TaNbN2 (P2/m)

The starting structure is that of NbN (Fm-3m), with 1/2 of the Nb replaced by Ta in one ordered arrangement.

Method
Structure relaxed by LDA in the program VASP. Relaxed separately: the machine-learned potential PET-OMAD-S and LAK (VASP).

Computing times, on virtual CPUs of a shared server
Method | k-points | One run
LDA (VASP) | 6×11×5 | 3.5 min on 4 CPUs
LAK (VASP) | 6×11×5 | 2.7 min on 16 CPUs
PET-OMAD-S | n/a | under 1 s on 1 CPU
One run is the wall time to compute the 12-atom cell from scratch, at fixed geometry with those k-points, plus any analysis of its bands, orbitals and charges, which differs between methods.

A machine-learned potential finds that this structure, once disturbed, distorts and gains at least 74 meV per atom. The density of states is a broadened average over interpolated bands, and can be 20% or more from the value at the Fermi level itself. The k-mesh alone can make changes of about 3% in the density of states, so its trend here is hardly resolved.

Structure
data_TaNbN2
_symmetry_space_group_name_H-M 'P2/m'
_symmetry_Int_Tables_number 10
_cell_length_a 5.349
_cell_length_b 3.083
_cell_length_c 7.541
_cell_angle_alpha 90
_cell_angle_beta 90.03
_cell_angle_gamma 90
loop_
_atom_site_label
_atom_site_fract_x
_atom_site_fract_y
_atom_site_fract_z
N1 0 0 0
N2 0.5 0.5 0
N3 0.6554 0 0.3343
N4 0.1778 0.5 0.3318
Nb1 0.1635 0.5 0.8265
Nb2 0 0 0.5
Ta1 0.3274 0 0.1588
Ta2 0.5 0.5 0.5

Stability
At 0 K, PET-OMAD-S finds it unstable, with imaginary vibration at the zone centre (down to 211i cm⁻¹).

Properties
Method | Formation energy (eV/atom) | Volume per atom (Å³) | Bulk modulus (GPa) | Density of states within 0.4 eV of E_F (states/eV per atom)
LDA | −1.369 | 10.36 | n/a | 0.42
PET-OMAD-S | −1.152 | 10.50 | 305 | n/a
LAK | n/a | 11.31 | n/a | 0.37

It has no band gap in LDA, and the states at the Fermi level are mainly Nb d and Ta d.